Relaxed structures: Bi2Se3O10

In Bi2Se3O10, one Se atom in 6 (3-fold site) was replaced by Li, Si or Mn. All runs used one cell of 30 atoms, in which the atoms and the lattice relaxed.

Si substituting for Se (3-fold site) in Bi2Se3O10 (C2/c), 1 in 6, relaxed in HSE06:
30
Lattice="0.2725 7.6038 -0.0587 -3.1626 -0.1652 7.6359 8.1005 -3.5191 0.1194" pbc="T T T"
O 3.782 4.675 0.017
Se 5.876 1.043 0.276
O 7.284 -1.695 0.775
O 2.976 2.324 1.048
Bi 2.729 6.305 1.043
O 6.312 3.81 1.747
O 5.377 1.141 1.855
Se 7.246 -2.749 2.027
O 1.665 4.762 2.062
O 0.589 0.046 2.191
Bi 3.998 2.668 2.875
O 3.818 -1.649 2.965
O -1.05 1.636 3.334
Se 0.847 4.448 3.516
O 3.291 0.798 3.688
O 1.694 2.99 3.89
Se 4.432 -0.476 4.002
O 6.054 1.972 4.547
O 1.517 5.52 4.622
Bi 0.544 1.15 4.793
O 3.848 -0.881 5.543
O 4.562 3.819 5.581
Se 5.949 2.965 5.824
O -1.11 -0.141 5.899
O -0.34 2.63 5.976
Bi 2.608 -2.332 6.514
O 1.923 2.232 7.092
O -2.234 5.709 7.151
O 1.704 -0.37 7.324
Si 0.364 2.923 7.391

Si substituting for Se (3-fold site) in Bi2Se3O10 (C2/c), 1 in 6, relaxed in PBEsol:
30
Lattice="0.228 7.4499 -0.0461 -3.1236 -0.1323 7.5619 7.9688 -3.4909 0.0906" pbc="T T T"
O 3.705 4.586 0.012
Se 5.8 0.938 0.26
O 7.15 -1.601 0.727
O 2.864 2.212 1.019
Bi 2.435 -1.174 1.071
O 6.173 3.66 1.618
O 5.303 1.04 1.85
Se 7.111 -2.69 1.979
O 1.528 4.684 1.997
O 0.626 0.115 2.206
Bi 3.912 2.684 2.846
O 3.747 -1.687 2.932
O -1.106 1.612 3.354
Se 0.75 4.376 3.486
O 3.187 0.788 3.658
O 1.724 2.969 3.909
Se 4.38 -0.481 3.976
O 6.017 1.872 4.441
O 1.38 5.531 4.577
Bi 0.609 1.071 4.756
O 4.437 3.698 5.4
O 3.812 -0.867 5.542
Se -2.144 6.331 5.664
O -0.395 2.61 5.851
O -1.058 -0.132 5.983
Bi 2.727 5.076 6.394
O 1.868 2.179 6.952
O -2.322 5.553 7.123
O 1.584 -0.414 7.225
Si 0.292 2.863 7.288

Si substituting for Se (3-fold site) in Bi2Se3O10 (C2/c), 1 in 6, relaxed in r2SCAN:
30
Lattice="0.2708 7.4727 -0.0317 -3.1807 -0.1341 7.613 8.0049 -3.457 0.0473" pbc="T T T"
O 3.729 4.617 0.004
Se 5.823 1.002 0.255
O 7.245 -1.621 0.695
O 2.886 2.245 0.99
Bi 2.462 -1.168 1.069
O 6.214 3.739 1.597
O 5.315 1.106 1.831
Se 7.148 -2.695 1.94
O 1.709 4.681 2.046
O 0.578 0.013 2.221
Bi 3.893 2.706 2.825
O 3.794 -1.631 2.941
O -1.097 1.594 3.338
Se 0.794 4.417 3.461
O 3.218 0.818 3.655
O 1.662 2.965 3.892
Se 4.388 -0.447 4.001
O 6.046 1.961 4.462
O 1.412 5.51 4.598
Bi 0.543 1.107 4.795
O 3.765 -0.839 5.537
O 4.448 3.74 5.459
Se -2.153 6.371 5.72
O -0.422 2.641 5.894
O -1.138 -0.086 5.989
Bi 2.498 -2.336 6.465
O 1.827 2.219 7.006
O -2.287 5.591 7.171
O 1.595 -0.375 7.278
Si 0.259 2.906 7.325

Mn substituting for Se (3-fold site) in Bi2Se3O10 (C2/c), 1 in 6, spin-polarized, relaxed in HSE06:
30
Lattice="0.1266 7.206 0.0691 -3.0716 0.0167 7.2634 8.2979 -3.4826 0.2049" pbc="T T T"
O 3.5 4.436 0.216
Mn 2.073 3.278 0.251
O 0.239 2.374 0.653
O 6.427 -2.707 1.092
Bi 2.843 -0.926 1.237
O 2.879 2.004 1.191
Se -0.414 1.154 1.543
O 0.502 -0.181 1.652
O 5.645 1.149 1.765
O 1.784 4.425 1.99
Bi 4.245 2.544 2.701
O 4.149 -1.696 2.951
O -0.72 1.711 3.064
Se 0.751 4.294 3.375
O 3.568 0.728 3.65
Se 4.653 -0.567 4.107
O 1.647 3.024 4.127
O 6.381 2.049 4.338
O 1.324 5.521 4.356
Bi 0.542 1.248 5.046
O 3.863 -1.054 5.494
Se -2.204 5.965 5.673
O -0.724 2.636 5.907
O 4.674 3.268 5.901
O -1.099 -0.295 6.185
Bi 2.488 4.613 6.265
O 2.145 1.95 6.56
O -2.293 4.685 6.705
O 1.762 -0.512 7.153
Se 2.94 0.744 7.435

Mn substituting for Se (3-fold site) in Bi2Se3O10 (C2/c), 1 in 6, spin-polarized, relaxed in PBEsol:
30
Lattice="0.119 7.1048 0.0453 -2.988 -0.0051 7.2131 8.1464 -3.441 0.2456" pbc="T T T"
Mn 2.013 3.206 0.212
O 3.445 4.35 0.231
Se 5.957 0.704 0.252
O 0.185 2.328 0.562
O 6.193 -2.678 1.175
O 2.777 1.916 1.18
Bi 2.798 -0.84 1.282
Se -0.433 1.105 1.515
O 0.439 -0.29 1.559
O 5.529 1.081 1.856
O 1.702 4.344 1.923
Bi 4.093 2.591 2.725
O 4.076 -1.719 3.011
O -0.641 1.67 3.071
Se 0.717 4.185 3.363
O 3.412 0.73 3.674
Se 4.595 -0.528 4.134
O 1.773 2.972 4.096
O 6.327 2.044 4.25
O 1.27 5.474 4.307
Bi 0.685 1.112 5.026
O 3.852 -1.001 5.565
Se -2.118 5.882 5.574
O -0.634 2.561 5.821
O 4.62 3.285 5.821
O -0.979 -0.308 6.173
Bi 2.442 4.467 6.223
O 2.203 1.955 6.57
O -2.274 4.561 6.583
O 1.711 -0.494 7.076

Mn substituting for Se (3-fold site) in Bi2Se3O10 (C2/c), 1 in 6, spin-polarized, relaxed in r2SCAN:
30
Lattice="0.0856 7.1479 0.0509 -3.0101 0.015 7.2288 8.2067 -3.5009 0.2366" pbc="T T T"
Se 5.965 0.723 0.226
Mn 2.017 3.218 0.213
O 3.442 4.383 0.215
O 0.168 2.322 0.614
O 6.255 -2.775 1.149
O 2.8 1.939 1.188
Bi 2.824 -0.881 1.273
Se -0.459 1.093 1.526
O 0.441 -0.268 1.585
O 5.554 1.096 1.827
O 1.696 4.374 1.925
Bi 4.139 2.567 2.72
O 4.121 -1.705 2.996
O -0.721 1.637 3.069
Se 0.703 4.216 3.346
O 3.488 0.732 3.706
Se 4.64 -0.549 4.138
O 1.701 2.974 4.069
O 6.34 2.087 4.282
O 1.262 5.48 4.297
Bi 0.623 1.152 5.009
O 3.894 -1.051 5.544
Se -2.165 5.936 5.614
O -0.669 2.578 5.832
O 4.623 3.238 5.909
O -1.007 -0.297 6.202
Bi 2.439 4.514 6.24
O 2.144 1.956 6.577
O -2.279 4.596 6.58
O 1.764 -0.514 7.119
